Relaxed structures: Yb3PbO

The amount of Sc in Yb3PbO was varied, by putting it in place of one Yb atom in cells of 40, 20 and 10 atoms. In each cell the atoms and the lattice relaxed.

Yb3PbO (Pm-3m), relaxed in r2SCAN (doubtful):
{"group": "Pm-3m", "cell": {"a": 4.789}, "sites": [["O", "1b", 0.5, 0.5, 0.5], ["Pb", "1a", 0, 0, 0], ["Yb", "3c", 0, 0.5, 0.5]]}

Yb3PbO (Pm-3m), relaxed in PBEsol:
{"group": "Pm-3m", "cell": {"a": 4.739}, "sites": [["O", "1b", 0.5, 0.5, 0.5], ["Pb", "1a", 0, 0, 0], ["Yb", "3c", 0, 0.5, 0.5]]}

Yb3PbO (Pm-3m), relaxed in HSE06:
{"group": "Pm-3m", "cell": {"a": 4.892}, "sites": [["O", "1b", 0.5, 0.5, 0.5], ["Pb", "1a", 0, 0, 0], ["Yb", "3c", 0, 0.5, 0.5]]}

Yb3PbO (Pm-3m), relaxed in HSEsol+SOC:
{"group": "Pm-3m", "cell": {"a": 4.805}, "sites": [["O", "1b", 0.5, 0.5, 0.5], ["Pb", "1a", 0, 0, 0], ["Yb", "3c", 0, 0.5, 0.5]]}

Sc substituting for Yb in Yb3PbO (Pm-3m), 4.17% Sc, relaxed in r2SCAN (doubtful):
{"group": "P4/mmm", "cell": {"a": 9.563, "c": 9.507}, "sites": [["O", "2g", 0, 0, 0.2357], ["O", "2h", 0.5, 0.5, 0.2498], ["O", "4i", 0, 0.5, 0.2497], ["Pb", "4j", 0.2487, 0.2487, 0], ["Pb", "4k", 0.2486, 0.2486, 0.5], ["Sc", "1a", 0, 0, 0], ["Yb", "1b", 0, 0, 0.5], ["Yb", "1c", 0.5, 0.5, 0], ["Yb", "1d", 0.5, 0.5, 0.5], ["Yb", "2e", 0, 0.5, 0.5], ["Yb", "2f", 0, 0.5, 0], ["Yb", "8s", 0, 0.249, 0.2461], ["Yb", "8t", 0.2496, 0.5, 0.2504]]}

Sc substituting for Yb in Yb3PbO (Pm-3m), 4.17% Sc, relaxed in PBEsol:
{"group": "P4/mmm", "cell": {"a": 9.461, "c": 9.41}, "sites": [["O", "2g", 0, 0, 0.2366], ["O", "2h", 0.5, 0.5, 0.2497], ["O", "4i", 0, 0.5, 0.2502], ["Pb", "4j", 0.2485, 0.2485, 0], ["Pb", "4k", 0.2488, 0.2488, 0.5], ["Sc", "1a", 0, 0, 0], ["Yb", "1b", 0, 0, 0.5], ["Yb", "1c", 0.5, 0.5, 0], ["Yb", "1d", 0.5, 0.5, 0.5], ["Yb", "2e", 0, 0.5, 0.5], ["Yb", "2f", 0, 0.5, 0], ["Yb", "8s", 0, 0.2489, 0.2465], ["Yb", "8t", 0.2496, 0.5, 0.2503]]}

Sc substituting for Yb in Yb3PbO (Pm-3m), 4.17% Sc, relaxed in HSE06:
{"group": "P4/mmm", "cell": {"a": 9.774, "c": 9.705}, "sites": [["O", "2g", 0, 0, 0.2219], ["O", "2h", 0.5, 0.5, 0.2496], ["O", "4i", 0, 0.5, 0.2491], ["Pb", "4j", 0.2481, 0.2481, 0], ["Pb", "4k", 0.2473, 0.2473, 0.5], ["Sc", "1a", 0, 0, 0], ["Yb", "1b", 0, 0, 0.5], ["Yb", "1c", 0.5, 0.5, 0], ["Yb", "1d", 0.5, 0.5, 0.5], ["Yb", "2e", 0, 0.5, 0.5], ["Yb", "2f", 0, 0.5, 0], ["Yb", "8s", 0, 0.2502, 0.2445], ["Yb", "8t", 0.2494, 0.5, 0.251]]}

Sc substituting for Yb in Yb3PbO (Pm-3m), 8.33% Sc, relaxed in r2SCAN (doubtful):
{"group": "I4/mmm", "cell": {"a": 9.551, "c": 9.43}, "sites": [["O", "4d", 0, 0.5, 0.25], ["O", "4e", 0, 0, 0.2373], ["Pb", "8h", 0.2498, 0.2498, 0.5], ["Sc", "2a", 0, 0, 0], ["Yb", "2b", 0, 0, 0.5], ["Yb", "4c", 0, 0.5, 0], ["Yb", "16n", 0, 0.2493, 0.2458]]}

Sc substituting for Yb in Yb3PbO (Pm-3m), 8.33% Sc, relaxed in PBEsol:
{"group": "I4/mmm", "cell": {"a": 9.447, "c": 9.336}, "sites": [["O", "4d", 0, 0.5, 0.25], ["O", "4e", 0, 0, 0.2383], ["Pb", "8h", 0.2499, 0.2499, 0], ["Sc", "2a", 0, 0, 0], ["Yb", "2b", 0, 0, 0.5], ["Yb", "4c", 0, 0.5, 0], ["Yb", "16n", 0, 0.2493, 0.2463]]}

Sc substituting for Yb in Yb3PbO (Pm-3m), 8.33% Sc, relaxed in HSE06:
{"group": "I4/mmm", "cell": {"a": 9.774, "c": 9.615}, "sites": [["O", "4d", 0, 0.5, 0.25], ["O", "4e", 0, 0, 0.2232], ["Pb", "8h", 0.2488, 0.2488, 0.5], ["Sc", "2a", 0, 0, 0], ["Yb", "2b", 0, 0, 0.5], ["Yb", "4c", 0, 0.5, 0], ["Yb", "16n", 0, 0.2506, 0.2437]]}

Sc substituting for Yb in Yb3PbO (Pm-3m), 16.7% Sc, relaxed in r2SCAN (doubtful):
{"group": "I4/mmm", "cell": {"a": 6.752, "c": 9.244}, "sites": [["O", "4e", 0, 0, 0.2628], ["Pb", "4c", 0, 0.5, 0], ["Sc", "2b", 0, 0, 0.5], ["Yb", "2a", 0, 0, 0], ["Yb", "8f", 0.25, 0.25, 0.25]]}

Sc substituting for Yb in Yb3PbO (Pm-3m), 16.7% Sc, relaxed in PBEsol:
{"group": "I4/mmm", "cell": {"a": 6.673, "c": 9.166}, "sites": [["O", "4e", 0, 0, 0.2622], ["Pb", "4c", 0, 0.5, 0], ["Sc", "2b", 0, 0, 0.5], ["Yb", "2a", 0, 0, 0], ["Yb", "8f", 0.25, 0.25, 0.25]]}

Sc substituting for Yb in Yb3PbO (Pm-3m), 16.7% Sc, relaxed in HSE06:
{"group": "I4/mmm", "cell": {"a": 6.932, "c": 9.344}, "sites": [["O", "4e", 0, 0, 0.2723], ["Pb", "4c", 0, 0.5, 0], ["Sc", "2b", 0, 0, 0.5], ["Yb", "2a", 0, 0, 0], ["Yb", "8f", 0.25, 0.25, 0.25]]}

Sc substituting for Yb in Yb3PbO (Pm-3m), 16.7% Sc, relaxed in HSEsol+SOC:
{"group": "I4/mmm", "cell": {"a": 6.788, "c": 9.207}, "sites": [["O", "4e", 0, 0, 0.2696], ["Pb", "4c", 0, 0.5, 0], ["Sc", "2b", 0, 0, 0.5], ["Yb", "2a", 0, 0, 0], ["Yb", "8f", 0.25, 0.25, 0.25]]}
